Relaxed structures: PdTe

Shear strain was applied to PdTe between [1-100] and [0001]. The strain is the decrease of the right angle between them, in hundredths of a radian. Only the atoms relaxed in the strained cells.

PdTe (P63/mmc), relaxed in HSE06 (our DFT code):
{"group": "P6_3/mmc", "cell": {"a": 4.156, "c": 5.72}, "sites": [["Pd", "2a", 0, 0, 0], ["Te", "2c", "1/3", "2/3", 0.25]]}

PdTe (P63/mmc), relaxed in optB88-vdW (CP2K):
{"group": "P6_3/mmc", "cell": {"a": 4.256, "c": 5.833}, "sites": [["Pd", "2a", 0, 0, 0], ["Te", "2c", "1/3", "2/3", 0.25]]}

PdTe (P63/mmc), +0.75% shear strain between [1-100] and [0001], relaxed in r2SCAN (our DFT code):
{"group": "C2/m", "cell": {"a": 7.245, "b": 4.183, "c": 5.734, "beta": 90.43}, "sites": [["Pd", "2a", 0, 0, 0], ["Pd", "2c", 0, 0, 0.5], ["Te", "4i", 0.1666, 0.5, 0.25]]}

PdTe (P63/mmc), +0.75% shear strain between [1-100] and [0001], relaxed in PBEsol (our DFT code):
{"group": "C2/m", "cell": {"a": 7.202, "b": 4.158, "c": 5.612, "beta": 90.43}, "sites": [["Pd", "2a", 0, 0, 0], ["Pd", "2c", 0, 0, 0.5], ["Te", "4i", 0.1666, 0.5, 0.25]]}

PdTe (P63/mmc), +0.75% shear strain between [1-100] and [0001], relaxed in r2SCAN+SOC (our DFT code):
{"group": "C2/m", "cell": {"a": 7.25, "b": 4.186, "c": 5.735, "beta": 90.43}, "sites": [["Pd", "2a", 0, 0, 0], ["Pd", "2c", 0, 0, 0.5], ["Te", "4i", 0.1666, 0.5, 0.25]]}

PdTe (P63/mmc), +0.75% shear strain between [1-100] and [0001], relaxed in optB88-vdW (CP2K):
{"group": "C2/m", "cell": {"a": 7.372, "b": 4.256, "c": 5.833, "beta": 90.43}, "sites": [["Pd", "2a", 0, 0, 0], ["Pd", "2c", 0, 0, 0.5], ["Te", "4i", 0.1666, 0.5, 0.25]]}

PdTe (P63/mmc), +1.5% shear strain between [1-100] and [0001], relaxed in r2SCAN (our DFT code):
{"group": "C2/m", "cell": {"a": 7.245, "b": 4.183, "c": 5.734, "beta": 90.86}, "sites": [["Pd", "2a", 0, 0, 0], ["Pd", "2c", 0, 0, 0.5], ["Te", "4i", 0.1666, 0.5, 0.25]]}

PdTe (P63/mmc), +1.5% shear strain between [1-100] and [0001], relaxed in PBEsol (our DFT code):
{"group": "C2/m", "cell": {"a": 7.203, "b": 4.158, "c": 5.612, "beta": 90.86}, "sites": [["Pd", "2a", 0, 0, 0], ["Pd", "2c", 0, 0, 0.5], ["Te", "4i", 0.1666, 0.5, 0.25]]}

PdTe (P63/mmc), +1.5% shear strain between [1-100] and [0001], relaxed in r2SCAN+SOC (our DFT code):
{"group": "C2/m", "cell": {"a": 7.25, "b": 4.186, "c": 5.735, "beta": 90.86}, "sites": [["Pd", "2a", 0, 0, 0], ["Pd", "2c", 0, 0, 0.5], ["Te", "4i", 0.1666, 0.5, 0.25]]}

PdTe (P63/mmc), +1.5% shear strain between [1-100] and [0001], relaxed in optB88-vdW (CP2K):
{"group": "C2/m", "cell": {"a": 7.372, "b": 4.256, "c": 5.833, "beta": 90.86}, "sites": [["Pd", "2a", 0, 0, 0], ["Pd", "2c", 0, 0, 0.5], ["Te", "4i", 0.1666, 0.5, 0.25]]}

PdTe (P63/mmc), +2.25% shear strain between [1-100] and [0001], relaxed in r2SCAN+SOC (our DFT code):
{"group": "C2/m", "cell": {"a": 7.251, "b": 4.186, "c": 5.735, "beta": 91.29}, "sites": [["Pd", "2a", 0, 0, 0], ["Pd", "2c", 0, 0, 0.5], ["Te", "4i", 0.1665, 0.5, 0.25]]}

PdTe (P63/mmc), +2.25% shear strain between [1-100] and [0001], relaxed in HSE06 (our DFT code):
{"group": "C2/m", "cell": {"a": 7.2, "b": 4.156, "c": 5.72, "beta": 91.29}, "sites": [["Pd", "2a", 0, 0, 0], ["Pd", "2c", 0, 0, 0.5], ["Te", "4i", 0.1663, 0.5, 0.25]]}

PdTe (P63/mmc), +2.25% shear strain between [1-100] and [0001], relaxed in optB88-vdW (CP2K):
{"group": "C2/m", "cell": {"a": 7.373, "b": 4.256, "c": 5.833, "beta": 91.29}, "sites": [["Pd", "2a", 0, 0, 0], ["Pd", "2c", 0, 0, 0.5], ["Te", "4i", 0.1665, 0.5, 0.25]]}
